Computed properties of RuNiAl3 (I4mm)

The starting structure is that of Ru2Al3 (I4/mmm), with half of the Ru replaced by Ni in one ordered arrangement.

Method
Structure relaxed by PBEsol in a DFT program. Relaxed separately: the machine-learned potential SevenNet-l3i5 and r2SCAN.

Computing times, on virtual CPUs of a shared Intel Xeon (Granite Rapids) server
Method | k-points | One run
PBEsol | 11×11×11 | 58 s on 1 CPU
r2SCAN | 11×11×11 | 46 s on 1 CPU
SevenNet-l3i5 | n/a | under 1 s on 1 CPU
One run is the wall time to compute the 5-atom cell from scratch, at fixed geometry with those k-points, plus any analysis of its bands, orbitals and charges, which differs between methods.

The density of states is a broadened average over interpolated bands, and can be 20% or more from the value at the Fermi level itself. The properties listed below are for a state with no moment on Ni.

Structure
The crystal is tetragonal (I4mm). Its primitive cell in JSON:
{"lattice_angstrom": [[0.0, -3.0557, 0.0], [-3.0557, 0.0, 0.0], [1.5279, -1.5279, -6.9733]], "species": ["Al", "Al", "Al", "Ni", "Ru"], "fractional": [[0.0004, 0.9996, 0.9992], [0.8062, 0.1938, 0.3877], [0.191, 0.809, 0.6181], [0.6053, 0.3947, 0.7895], [0.3972, 0.6028, 0.2055]]}

Properties
Property | PBEsol | SevenNet-l3i5 | r2SCAN
Formation energy (eV/atom) | −0.609 | −0.627 | −0.661
Volume per atom (Å³) | 13.02 | 13.37 | 13.05
Bulk modulus (GPa) | 170 | 143 | n/a
Density of states at E_F (states/eV per atom) | 0.31 | n/a | 0.30
Shear modulus (GPa) | 92 | 41 | n/a
Highest phonon at Γ (cm⁻¹) | 426 | 411 | n/a

It has no band gap in PBEsol.

Stability
At 0 K, PBEsol finds no imaginary vibration at the zone centre.